Relaxed structures: SrTa3O6

In SrTa3O6, one Sr atom in 5 was replaced by K or Ba. All runs used one cell of 50 atoms, in which the atoms and the lattice relaxed.

SrTa3O6 (R3m), relaxed in HSE06:
{"group": "R3m", "cell": {"a": 12.095, "c": 2.811}, "sites": [["O", "18c", 0.0042, 0.2143, 0.7186], ["Sr", "3a", 0, 0, 0.7154], ["Ta", "9b", 0.0232, 0.5116, 0.9263]]}

K substituting for Sr in SrTa3O6 (R3m), 1 in 5, relaxed in r2SCAN:
{"group": "R3m", "cell": {"a": 12.149, "c": 14.066}, "sites": [["K", "3a", 0, 0, 0.1438], ["O", "18c", 0.1216, 0.4493, 0.81], ["O", "18c", 0.123, 0.4517, 0.2098], ["O", "18c", 0.1237, 0.4521, 0.411], ["O", "18c", 0.1239, 0.4526, 0.0083], ["O", "18c", 0.1246, 0.4532, 0.6113], ["Sr", "3a", 0, 0, 0.3406], ["Sr", "3a", 0, 0, 0.5436], ["Sr", "3a", 0, 0, 0.7427], ["Sr", "3a", 0, 0, 0.9464], ["Ta", "9b", 0.1765, 0.3529, 0.7199], ["Ta", "9b", 0.1766, 0.3532, 0.919], ["Ta", "9b", 0.1769, 0.3538, 0.119], ["Ta", "9b", 0.1775, 0.3549, 0.5192], ["Ta", "9b", 0.1781, 0.3562, 0.3185]]}

K substituting for Sr in SrTa3O6 (R3m), 1 in 5, relaxed in PBEsol:
{"group": "R3m", "cell": {"a": 12.057, "c": 14.06}, "sites": [["K", "3a", 0, 0, 0.143], ["O", "18c", 0.1209, 0.449, 0.8107], ["O", "18c", 0.1226, 0.4516, 0.2104], ["O", "18c", 0.1233, 0.4523, 0.0089], ["O", "18c", 0.1233, 0.452, 0.4113], ["O", "18c", 0.124, 0.4528, 0.6121], ["Sr", "3a", 0, 0, 0.3394], ["Sr", "3a", 0, 0, 0.5435], ["Sr", "3a", 0, 0, 0.7427], ["Sr", "3a", 0, 0, 0.9464], ["Ta", "9b", 0.1775, 0.3551, 0.7187], ["Ta", "9b", 0.1776, 0.3552, 0.9178], ["Ta", "9b", 0.1781, 0.3563, 0.1179], ["Ta", "9b", 0.1786, 0.3573, 0.5182], ["Ta", "9b", 0.179, 0.358, 0.3176]]}

Ba substituting for Sr in SrTa3O6 (R3m), 1 in 5, relaxed in r2SCAN:
{"group": "R3m", "cell": {"a": 12.159, "c": 14.135}, "sites": [["Ba", "3a", 0, 0, 0.144], ["O", "18c", 0.1177, 0.4456, 0.8102], ["O", "18c", 0.1229, 0.4518, 0.0107], ["O", "18c", 0.1231, 0.4517, 0.6092], ["O", "18c", 0.1241, 0.4534, 0.2107], ["O", "18c", 0.1246, 0.4531, 0.4091], ["Sr", "3a", 0, 0, 0.3451], ["Sr", "3a", 0, 0, 0.5437], ["Sr", "3a", 0, 0, 0.7435], ["Sr", "3a", 0, 0, 0.9426], ["Ta", "9b", 0.1772, 0.3545, 0.7187], ["Ta", "9b", 0.1773, 0.3546, 0.5193], ["Ta", "9b", 0.1773, 0.3547, 0.3192], ["Ta", "9b", 0.1776, 0.3551, 0.9192], ["Ta", "9b", 0.1784, 0.3568, 0.1193]]}

Ba substituting for Sr in SrTa3O6 (R3m), 1 in 5, relaxed in PBEsol:
{"group": "R3m", "cell": {"a": 12.065, "c": 14.127}, "sites": [["Ba", "3a", 0, 0, 0.1438], ["O", "18c", 0.1176, 0.4458, 0.8107], ["O", "18c", 0.1224, 0.4515, 0.0108], ["O", "18c", 0.1227, 0.4515, 0.6101], ["O", "18c", 0.1233, 0.4528, 0.2111], ["O", "18c", 0.1238, 0.4526, 0.41], ["Sr", "3a", 0, 0, 0.345], ["Sr", "3a", 0, 0, 0.5441], ["Sr", "3a", 0, 0, 0.7433], ["Sr", "3a", 0, 0, 0.9423], ["Ta", "9b", 0.1782, 0.3564, 0.7177], ["Ta", "9b", 0.1785, 0.3569, 0.9181], ["Ta", "9b", 0.1785, 0.357, 0.5181], ["Ta", "9b", 0.1786, 0.3573, 0.318], ["Ta", "9b", 0.1794, 0.3589, 0.1182]]}

Ba substituting for Sr in SrTa3O6 (R3m), 1 in 5, relaxed in HSE06:
{"group": "R3m", "cell": {"a": 12.126, "c": 14.068}, "sites": [["Ba", "3a", 0, 0, 0.1438], ["O", "18c", 0.1179, 0.446, 0.8105], ["O", "18c", 0.1229, 0.4521, 0.011], ["O", "18c", 0.1231, 0.4519, 0.6094], ["O", "18c", 0.1242, 0.4537, 0.2109], ["O", "18c", 0.1246, 0.4534, 0.4092], ["Sr", "3a", 0, 0, 0.3448], ["Sr", "3a", 0, 0, 0.5434], ["Sr", "3a", 0, 0, 0.7432], ["Sr", "3a", 0, 0, 0.9427], ["Ta", "9b", 0.1778, 0.3556, 0.3188], ["Ta", "9b", 0.1778, 0.3556, 0.519], ["Ta", "9b", 0.1778, 0.3556, 0.7183], ["Ta", "9b", 0.1781, 0.3562, 0.9188], ["Ta", "9b", 0.1789, 0.3577, 0.1189]]}
